Zr2TiMn3Ir3Co3 (Imm2)

This crystal was derived from TiMnIrCo (F-43m) by replacing 66.7% of the Ti by Zr in an ordered pattern.

We optimised the atoms and lattice with plane-wave r2SCAN, keeping the symmetry. For comparison we relaxed it with PBEsol and the machine-learned potential PET-OMat-S.

Computing times, on virtual CPUs of a shared AMD EPYC server
Method | k-points | One run
r2SCAN | 7×7×7 | 4.5 min on 2 CPUs
PBEsol | 7×7×7 | 2.9 min on 2 CPUs
PET-OMat-S | n/a | under 1 s on 1 CPU
One run is the wall time to compute the 12-atom cell from scratch, at fixed geometry with those k-points, plus any analysis of its bands, orbitals and charges, which differs between methods.

The formation energy's elemental references include antiferromagnetic fcc Mn. Bulk Zr2TiMn3Ir3Co3 was computed with parallel spins. At its relaxed geometry under PBEsol, one antiparallel start ends about 35 meV per magnetic atom higher, and no other order was tried.

data_Zr2TiMn3Ir3Co3
_symmetry_space_group_name_H-M 'Imm2'
_symmetry_Int_Tables_number 44
_cell_length_a 4.369
_cell_length_b 13.11
_cell_length_c 6.205
_cell_angle_alpha 90
_cell_angle_beta 90
_cell_angle_gamma 90
loop_
_atom_site_label
_atom_site_fract_x
_atom_site_fract_y
_atom_site_fract_z
Zr1 0 0.3345 0.9999
Ti1 0 0 0.0003
Mn1 0 0.3326 0.5009
Mn2 0 0 0.4975
Co1 0 0.1624 0.243
Co2 0 0.5 0.263
Ir1 0 0.1619 0.7576
Ir2 0.5 0 0.2364

At 0 K, r2SCAN finds no imaginary vibration at the zone centre. Its r2SCAN energy of mixing from TiMnIrCo and ZrMnIrCo in the F-43m structure is +8 meV/atom.

Property | r2SCAN | PBEsol | PET-OMat-S
Formation energy (eV/atom) | −0.573 | −0.329 | −0.409
Spin moment per atom (μB) | 1.27 | 1.24 | n/a
Volume per atom (Å³) | 14.81 | 14.20 | 14.83
Bulk modulus (GPa) | n/a | 196 | 160

It has no band gap in r2SCAN. The hybrid HSE06 in a DFT program has no result, as its electronic state failed the program's own checks.